Crystal record: Fe4Co8In3Ga (Pm-3m)

This crystal was built from FeCo2Ga (Fm-3m) by replacing 75% of the Ga by In in an ordered pattern.

How was it computed?
VASP relaxed the cell in r2SCAN, with PBE PAW potentials (Fe, Co, Ga_d, In_d), a 450 eV cutoff, Gaussian smearing of 0.1 eV. A copy was also relaxed with PBEsol (Quantum ESPRESSO) and the machine-learned potential PET-OMat-S.

Computing times, on virtual CPUs of a shared AMD EPYC server
Method | k-points | One run
r2SCAN (VASP) | 5×5×5 | not given
PBEsol (Quantum ESPRESSO) | 5×5×5 | 4.2 min on 8 CPUs
OFR2 (VASP) | 5×5×5 | not given
PET-OMat-S | n/a | under 1 s on 1 CPU
PBEsol+DMFT (w2dynamics) | 6×6×6 | not given
One run is the wall time to compute the 16-atom cell from scratch, at fixed geometry with those k-points, plus any analysis of its bands, orbitals and charges, which differs between methods. DMFT's k-points and times are for primitive cells, which can have fewer atoms, and one run covers its bands and all the iterations of its loop.

The spins were started parallel, and another order may lie lower.

What does the calculation predict?
Property | r2SCAN | PBEsol | PET-OMat-S
Formation energy (eV/atom) | −0.050 | 0.009 | 0.000
Spin moment per atom (μB) | 1.36 | 1.27 | n/a
Volume per atom (Å³) | 12.70 | 12.30 | 12.90
Bulk modulus (GPa) | n/a | n/a | 164

It has no band gap in r2SCAN, and the states at the Fermi level are mainly Co d. Dynamical mean-field theory (PBEsol+DMFT in w2dynamics; U = 7.3 eV and J = 0.88 eV on Co d; U = 6.6 eV and J = 0.82 eV on Fe d) describes the paramagnet at 600 K. Such results depend on U and J. The paramagnet is a bad metal, in which d electrons of Fe scatter too strongly to form quasiparticles, so it has no mass enhancement. It has unscreened d moments of up to 2.7 μB.

What is known of its stability?
At 0 K, PET-OMat-S finds no imaginary vibration at the zone centre. Its r2SCAN energy of mixing from FeCo2Ga and FeCo2In in the Fm-3m structure is +7 meV/atom.

Where are the atoms?
data_Fe4Co8In3Ga
_symmetry_space_group_name_H-M 'Pm-3m'
_symmetry_Int_Tables_number 221
_cell_length_a 5.879
_cell_length_b 5.879
_cell_length_c 5.879
_cell_angle_alpha 90
_cell_angle_beta 90
_cell_angle_gamma 90
loop_
_atom_site_label
_atom_site_fract_x
_atom_site_fract_y
_atom_site_fract_z
Fe1 0 0 0.5
Fe2 0.5 0.5 0.5
Co1 0.2419 0.2419 0.2419
In1 0 0.5 0.5
Ga1 0 0 0